Relaxed structures: BaSrO2

Shear strain was applied to BaSrO2 between [0001] and [11-20]. The strain is the decrease of the right angle between them, in hundredths of a radian. Indices refer to the conventional cell of the ordered crystal (R-3m). On the cubic axes of the simpler crystal in which Sr and Ba aren't told apart, [0001] is of the type <111> and [11-20] is of the type <110>. Only the atoms relaxed in the strained cells.

BaSrO2 (R-3m), relaxed in LDA (VASP):
{"group": "R-3m", "cell": {"a": 3.726, "c": 18.374}, "sites": [["Ba", "3b", 0, 0, 0.5], ["O", "6c", 0, 0, 0.2558], ["Sr", "3a", 0, 0, 0]]}

BaSrO2 (R-3m), +0.75% shear strain between [0001] and [11-20], relaxed in LDA (VASP):
{"group": "P-1", "cell": {"a": 3.726, "b": 3.726, "c": 6.478, "alpha": 73.5, "beta": 89.8, "gamma": 60.0}, "sites": [["Ba", "1f", 0.5, 0, 0.5], ["O", "2i", 0.2558, 0.4884, 0.7674], ["Sr", "1a", 0, 0, 0]]}

BaSrO2 (R-3m), +1.5% shear strain between [0001] and [11-20], relaxed in LDA (VASP):
{"group": "P-1", "cell": {"a": 3.726, "b": 3.726, "c": 6.465, "alpha": 73.68, "beta": 89.59, "gamma": 60.0}, "sites": [["Ba", "1f", 0.5, 0, 0.5], ["O", "2i", 0.2558, 0.4884, 0.7674], ["Sr", "1a", 0, 0, 0]]}

BaSrO2 (R-3m), +2.25% shear strain between [0001] and [11-20], relaxed in LDA (VASP):
{"group": "P-1", "cell": {"a": 3.726, "b": 3.726, "c": 6.452, "alpha": 73.85, "beta": 89.39, "gamma": 60.0}, "sites": [["Ba", "1f", 0.5, 0, 0.5], ["O", "2i", 0.2557, 0.4885, 0.7674], ["Sr", "1a", 0, 0, 0]]}
